Relaxed structures: MgZrInC

One point defect at a time was put into MgZrInC: In-on-Mg antisite; Zr vacancy; Mg-on-In antisite (next to 6 In and 6 Zr). The perfect cell has 32 atoms. Its lattice was held, and the atoms relaxed.

MgZrInC (P-6m2), relaxed in PBEsol (VASP):
{"group": "P-6m2", "cell": {"a": 3.356, "c": 14.781}, "sites": [["C", "2g", 0, 0, 0.2586], ["In", "1d", "1/3", "2/3", 0.5], ["In", "1e", "2/3", "1/3", 0], ["Mg", "2h", "1/3", "2/3", 0.1707], ["Zr", "2i", "2/3", "1/3", 0.3287]]}

A neutral In-on-Mg antisite in MgZrInC (P-6m2), 32-atom cell, relaxed in r2SCAN (VASP):
{"group": "P3m1", "cell": {"a": 6.756, "c": 14.893}, "sites": [["C", "1b", "1/3", "2/3", 0.2575], ["C", "1b", "1/3", "2/3", 0.7424], ["C", "3d", 0.3339, 0.1669, 0.2577], ["C", "3d", 0.336, 0.168, 0.7404], ["In", "1a", 0, 0, 0.4995], ["In", "1a", 0, 0, 0.8378], ["In", "1c", "2/3", "1/3", 0.9995], ["In", "3d", 0.0021, 0.501, 0.4994], ["In", "3d", 0.1712, 0.3424, 0.0023], ["Mg", "1a", 0, 0, 0.1696], ["Mg", "3d", 0.5008, 0.0016, 0.8293], ["Mg", "3d", 0.5013, 0.0026, 0.1708], ["Zr", "1c", "2/3", "1/3", 0.3286], ["Zr", "1c", "2/3", "1/3", 0.6698], ["Zr", "3d", 0.1667, 0.3335, 0.3275], ["Zr", "3d", 0.1672, 0.3343, 0.671]]}

A neutral In-on-Mg antisite in MgZrInC (P-6m2), 32-atom cell, relaxed in PBEsol (VASP):
{"group": "P3m1", "cell": {"a": 6.713, "c": 14.781}, "sites": [["C", "1b", "1/3", "2/3", 0.2583], ["C", "1b", "1/3", "2/3", 0.7418], ["C", "3d", 0.3339, 0.167, 0.2586], ["C", "3d", 0.3359, 0.1679, 0.7397], ["In", "1a", 0, 0, 0.4996], ["In", "1a", 0, 0, 0.8355], ["In", "1c", "2/3", "1/3", 0.9994], ["In", "3d", 0.002, 0.501, 0.4995], ["In", "3d", 0.1704, 0.3407, 0.0022], ["Mg", "1a", 0, 0, 0.1705], ["Mg", "3d", 0.5007, 0.0013, 0.8289], ["Mg", "3d", 0.5012, 0.0025, 0.1714], ["Zr", "1c", "2/3", "1/3", 0.3297], ["Zr", "1c", "2/3", "1/3", 0.669], ["Zr", "3d", 0.1667, 0.3335, 0.3285], ["Zr", "3d", 0.1672, 0.3345, 0.6701]]}

A neutral Zr vacancy in MgZrInC (P-6m2), 32-atom cell, relaxed in r2SCAN (VASP):
{"group": "P3m1", "cell": {"a": 6.756, "c": 14.893}, "sites": [["C", "1c", "2/3", "1/3", 0.2553], ["C", "1c", "2/3", "1/3", 0.744], ["C", "3d", 0.1667, 0.3334, 0.7429], ["C", "3d", 0.1756, 0.3512, 0.2525], ["In", "1a", 0, 0, 0.0014], ["In", "1b", "1/3", "2/3", 0.4978], ["In", "3d", 0.3359, 0.168, 0.501], ["In", "3d", 0.5014, 0.0028, 0.9994], ["Mg", "1b", "1/3", "2/3", 0.1645], ["Mg", "1b", "1/3", "2/3", 0.8309], ["Mg", "3d", 0.3096, 0.1548, 0.1794], ["Mg", "3d", 0.3331, 0.1666, 0.831], ["Zr", "1a", 0, 0, 0.6734], ["Zr", "3d", 0.0064, 0.5032, 0.3216], ["Zr", "3d", 0.5001, 0.0002, 0.6737]]}

A neutral Zr vacancy in MgZrInC (P-6m2), 32-atom cell, relaxed in PBEsol (VASP):
{"group": "P3m1", "cell": {"a": 6.713, "c": 14.781}, "sites": [["C", "1c", "2/3", "1/3", 0.2566], ["C", "1c", "2/3", "1/3", 0.7425], ["C", "3d", 0.1667, 0.3335, 0.7419], ["C", "3d", 0.175, 0.3501, 0.2543], ["In", "1a", 0, 0, 0.0014], ["In", "1b", "1/3", "2/3", 0.4984], ["In", "3d", 0.3344, 0.1672, 0.5007], ["In", "3d", 0.5014, 0.0028, 0.9997], ["Mg", "1b", "1/3", "2/3", 0.165], ["Mg", "1b", "1/3", "2/3", 0.8303], ["Mg", "3d", 0.3124, 0.1562, 0.1792], ["Mg", "3d", 0.3336, 0.1668, 0.8303], ["Zr", "1a", 0, 0, 0.6722], ["Zr", "3d", 0.0002, 0.5001, 0.6722], ["Zr", "3d", 0.0059, 0.503, 0.3235]]}

A neutral Mg-on-In antisite (next to 6 In and 6 Zr) in MgZrInC (P-6m2), 32-atom cell, relaxed in r2SCAN (VASP):
{"group": "P-6m2", "cell": {"a": 6.756, "c": 14.893}, "sites": [["C", "2h", "1/3", "2/3", 0.257], ["C", "6n", 0.3339, 0.1669, 0.2562], ["In", "1e", "2/3", "1/3", 0], ["In", "3j", 0.1672, 0.3345, 0], ["In", "3k", 0.0019, 0.501, 0.5], ["Mg", "1b", 0, 0, 0.5], ["Mg", "2g", 0, 0, 0.1688], ["Mg", "6n", 0.5007, 0.0015, 0.169], ["Zr", "2i", "2/3", "1/3", 0.3266], ["Zr", "6n", 0.1666, 0.3332, 0.3255]]}

A neutral Mg-on-In antisite (next to 6 In and 6 Zr) in MgZrInC (P-6m2), 32-atom cell, relaxed in PBEsol (VASP):
{"group": "P-6m2", "cell": {"a": 6.713, "c": 14.781}, "sites": [["C", "2g", 0, 0, 0.2578], ["C", "6n", 0.0004, 0.5002, 0.2575], ["In", "1c", "1/3", "2/3", 0], ["In", "3j", 0.3327, 0.1663, 0], ["In", "3k", 0.1651, 0.3301, 0.5], ["Mg", "1f", "2/3", "1/3", 0.5], ["Mg", "2i", "2/3", "1/3", 0.1695], ["Mg", "6n", 0.1674, 0.3349, 0.1695], ["Zr", "2h", "1/3", "2/3", 0.3278], ["Zr", "6n", 0.3328, 0.1664, 0.3267]]}
